Tetragonal Sr3NiVO7 from first principles

The starting structure is that of Sr3MnFeO7 (I4mm), with Mn replaced by V, and Fe replaced by Ni.

VASP relaxed the atoms and the lattice in PBE+U, with PBE PAW potentials (O, V_pv, Ni_pv, Sr_sv), a 520 eV cutoff, Gaussian smearing of 0.05 eV, U = 3.25 eV on V d, U = 6.2 eV on Ni d and 6×6×6 k-points along the computed cell's own vectors. r2SCAN was run once at that geometry, with no U, from the same starting spins. The spins are collinear and spin–orbit coupling is left out, so no moment has an orbital part. An atom's moment is the part within a sphere round it, so the atoms' moments needn't add up to the cell's. In a test, such moments on V to Ni lay typically 0.2 to 0.4 μB from measured ordered moments. In a test, a search of spin orders like the one below ended with antiparallel spins for three in four known antiferromagnets, and with parallel ones for seven in eight ferromagnets.

Computing times, on virtual CPUs of a shared server
Method | k-points | Work | Runs | Total CPU time
PBE+U (VASP) | 6×6×6 | 1 cell of 12 atoms, relaxed | 16 | 10 h
r2SCAN (VASP) | 6×6×6 | 1 cell of 12 atoms, fixed geometry | 1 | 29 min
A total includes any relaxation, mostly from another method's geometry, and further runs for band edges, spin states, other properties or references, whose cells and meshes can differ.

A machine-learned potential finds that the relaxed structure, once disturbed, distorts and gains about 10 meV per atom or more. In a metal, r2SCAN tends to overstate moments. The PBE+U formation energy is against the pure elements, each relaxed by the same method but with no U on V or Ni. It includes the fitted corrections of Wang et al. (2021) that the Materials Project uses: −0.687 eV for each O, −1.700 eV for each V and −2.541 eV for each Ni. In a test on known compounds, such values lay typically 0.05 eV per atom from measured enthalpies, and over 0.18 in one case of ten. It doesn't show whether the crystal is stable against other compounds.

The crystal is tetragonal (I4mm). Its 12-atom cell in JSON:
{"lattice_angstrom": [[0.0, -3.8462, 0.0], [-3.8462, 0.0, 0.0], [1.9231, -1.9231, -10.5289]], "species": ["O", "O", "O", "O", "O", "O", "O", "V", "Ni", "Sr", "Sr", "Sr"], "fractional": [[0.3002, 0.6998, 0.3996], [0.6897, 0.3103, 0.6207], [0.5115, 0.4885, 0.9769], [0.4059, 0.0941, 0.1882], [0.9059, 0.5941, 0.1882], [0.5994, 0.9006, 0.8011], [0.0994, 0.4006, 0.8011], [0.5969, 0.4031, 0.8061], [0.396, 0.604, 0.2079], [0.8176, 0.1824, 0.3647], [0.187, 0.813, 0.626], [0.9904, 0.0096, 0.0193]]}

Spin moments in μB, in the same order of atoms:
PBE+U: −0.04 0.00 0.00 −0.21 −0.21 0.00 0.00 0.02 1.44 0.00 0.00 0.00
r2SCAN: 0.06 0.00 0.00 −0.07 −0.07 0.00 0.00 0.04 0.97 0.00 0.00 0.00

Property | Method and value
Net spin moment of the 12-atom cell | PBE+U gives 0.95 μB, r2SCAN gives 0.94 μB
Formation energy | PBE+U gives −2.563 eV/atom
Volume | PBE+U gives 12.98 Å³ per atom

In PBE+U the state given has parallel spins, and no gap or one of under 0.1 eV. Its spins started with sizes of 3 μB on V and 1 μB on Ni. The crystal was first relaxed from a start with parallel spins, and two other patterns of signs were then tried at that geometry. The first state is the one given. The nearest other had antiparallel spins that cancel, and lay 2 meV per atom of Ni above it. So small a difference leaves the true order open. The relaxation kept the symmetry of the atoms and their starting spins. Any distortions of under 0.02 Å were then averaged out.